V2PbGe (Pmmm)

V2PbGe was built from Ti2SiGe (Pmm2; itself made from TiSi by substitution) by replacing Ti by V, then replacing Si by Pb.

How was it computed?
The geometry is from PBEsol (VASP, 500 eV cutoff) under symmetry constraints. Values from the machine-learned potential PET-OMat-S follow a separate relaxation.

Computing times, on virtual CPUs of a shared server
Method | k-points | One run
PBEsol (VASP) | 11×10×9 | not given
r2SCAN (GPAW) | 11×10×9 | 3.5 min on 4 CPUs
PET-OMat-S | n/a | under 1 s on 1 CPU
One run is the wall time to compute the 4-atom cell from scratch, at fixed geometry with those k-points, plus any analysis of its bands, orbitals and charges, which differs between methods.

A machine-learned potential finds that this structure, once disturbed, distorts and gains at least 180 meV per atom. The density of states is a broadened average over interpolated bands, and can be 20% or more from the value at the Fermi level itself. The Fermi velocity is from interpolated bands, which at times puts it 10 to 20% too low.

Where are the atoms?
The crystal is orthorhombic (Pmmm). Its primitive cell in POSCAR format:
V2PbGe
1.0
3.4422 0 0
0 4.0635 0
0 0 4.7371
Pb V Ge
1 2 1
Direct
0.5 0.5 0.0508
0 0 0.0508
0.5 0 0.5508
0 0.5 0.5508

What does the calculation predict?
Property | Method and value
Formation energy (eV/atom) | PBEsol gives 0.351, PET-OMat-S gives 0.394
Volume per atom (Å³) | PBEsol gives 16.57, PET-OMat-S gives 17.40
Bulk modulus (GPa) | PET-OMat-S gives 111
Density of states at E_F (states/eV per atom) | PBEsol gives 0.90
Mean Fermi velocity (10⁵ m/s) | PBEsol gives 3.4

It has no band gap in PBEsol, and the states at the Fermi level are mainly V d.

What is known of its stability?
At 0 K, PET-OMat-S finds it unstable, with imaginary vibration at the zone centre (down to 115i cm⁻¹). In PBEsol it is unstable against its elements.